Computed properties of PtAgCuGa (Pmmm)

PtAgCuGa was modelled from PtAgCuAl (Pmmm; itself made from Pt2CuAl by substitution) by replacing Al by Ga.

We optimised the atoms and lattice with plane-wave PBEsol in VASP, keeping the symmetry. For comparison we relaxed it with the machine-learned potential SevenNet-l3i5.

Computing times, on virtual CPUs of a shared Intel Xeon server
Method | k-points | One run
PBEsol (VASP) | 11×10×10 | 1.8 min on 1 CPU
r2SCAN (VASP) | 11×10×10 | 4 min on 2 CPUs
SevenNet-l3i5 | n/a | under 1 s on 1 CPU
One run is the wall time to compute the 4-atom cell from scratch, at fixed geometry with those k-points, plus any analysis of its bands, orbitals and charges, which differs between methods.

The Fermi velocity is from interpolated bands, which at times puts it 10 to 20% too low. The density of states is a broadened average over interpolated bands, and can be 20% or more from the value at the Fermi level itself.

The crystal is orthorhombic (Pmmm). Its primitive cell in JSON:
{"lattice_angstrom": [[0.0, -3.6194, 0.0], [0.0, 0.0, 4.0964], [-3.8632, 0.0, 0.0]], "species": ["Ga", "Cu", "Ag", "Pt"], "fractional": [[0.0, 0.0, 0.0], [0.0, 0.5, 0.5], [0.5, 0.5, 0.0], [0.5, 0.0, 0.5]]}

Property | PBEsol | SevenNet-l3i5
Formation energy (eV/atom) | −0.232 | −0.240
Volume per atom (Å³) | 14.32 | 14.96
Bulk modulus (GPa) | n/a | 144
Density of states at E_F (states/eV per atom) | 0.40 | n/a
Mean Fermi velocity (10⁵ m/s) | 6.8 | n/a

It has no band gap in PBEsol.

At 0 K, SevenNet-l3i5 finds it unstable, with imaginary vibration in a supercell of 32 atoms (down to 38i cm⁻¹).